Relaxed structures: CaNiO2

In CaNiO2, every O atom was replaced by S or Se. Each began in the structure of CaNiO2, and the atoms and the lattice relaxed within its symmetry.

CaNiO2 (Cmcm), spin-polarized, relaxed in PBEsol:
{"group": "Cmcm", "cell": {"a": 3.336, "b": 15.683, "c": 3.647}, "sites": [["Ca", "4c", 0, 0.1705, 0.75], ["Ni", "4c", 0, 0.4345, 0.75], ["O", "4c", 0, 0.3161, 0.75], ["O", "4c", 0, 0.4456, 0.25]]}

CaNiO2 (Cmcm), spin-polarized, relaxed in r2SCAN (doubtful):
{"group": "Cmcm", "cell": {"a": 3.366, "b": 15.589, "c": 3.676}, "sites": [["Ca", "4c", 0, 0.1695, 0.75], ["Ni", "4c", 0, 0.4357, 0.75], ["O", "4c", 0, 0.3172, 0.75], ["O", "4c", 0, 0.4444, 0.25]]}

CaNiS2 (Cmcm), unstable to distortion according to a learned potential, relaxed in r2SCAN:
{"group": "Cmcm", "cell": {"a": 3.9, "b": 19.075, "c": 4.264}, "sites": [["Ca", "4c", 0, 0.166, 0.75], ["Ni", "4c", 0, 0.432, 0.75], ["S", "4c", 0, 0.3161, 0.75], ["S", "4c", 0, 0.4531, 0.25]]}

CaNiS2 (Cmcm), unstable to distortion according to a learned potential, relaxed in HSE06:
{"group": "Cmcm", "cell": {"a": 3.955, "b": 18.944, "c": 4.31}, "sites": [["Ca", "4c", 0, 0.166, 0.75], ["Ni", "4c", 0, 0.4336, 0.75], ["S", "4c", 0, 0.3168, 0.75], ["S", "4c", 0, 0.4512, 0.25]]}

CaNiS2 (Cmcm), unstable to distortion according to a learned potential, relaxed in HSEsol:
{"group": "Cmcm", "cell": {"a": 3.901, "b": 18.76, "c": 4.256}, "sites": [["Ca", "4c", 0, 0.1657, 0.75], ["Ni", "4c", 0, 0.4331, 0.75], ["S", "4c", 0, 0.3163, 0.75], ["S", "4c", 0, 0.4517, 0.25]]}

CaNiSe2 (Cmcm), unstable to distortion according to a learned potential, relaxed in r2SCAN:
{"group": "Cmcm", "cell": {"a": 4.023, "b": 20.106, "c": 4.499}, "sites": [["Ca", "4c", 0, 0.1655, 0.75], ["Ni", "4c", 0, 0.431, 0.75], ["Se", "4c", 0, 0.315, 0.75], ["Se", "4c", 0, 0.4533, 0.25]]}

CaNiSe2 (Cmcm), unstable to distortion according to a learned potential, relaxed in HSE06:
{"group": "Cmcm", "cell": {"a": 4.113, "b": 19.904, "c": 4.542}, "sites": [["Ca", "4c", 0, 0.165, 0.75], ["Ni", "4c", 0, 0.4331, 0.75], ["Se", "4c", 0, 0.3159, 0.75], ["Se", "4c", 0, 0.4509, 0.25]]}

CaNiSe2 (Cmcm), unstable to distortion according to a learned potential, relaxed in HSEsol:
{"group": "Cmcm", "cell": {"a": 4.056, "b": 19.696, "c": 4.482}, "sites": [["Ca", "4c", 0, 0.1646, 0.75], ["Ni", "4c", 0, 0.4326, 0.75], ["Se", "4c", 0, 0.3154, 0.75], ["Se", "4c", 0, 0.4513, 0.25]]}
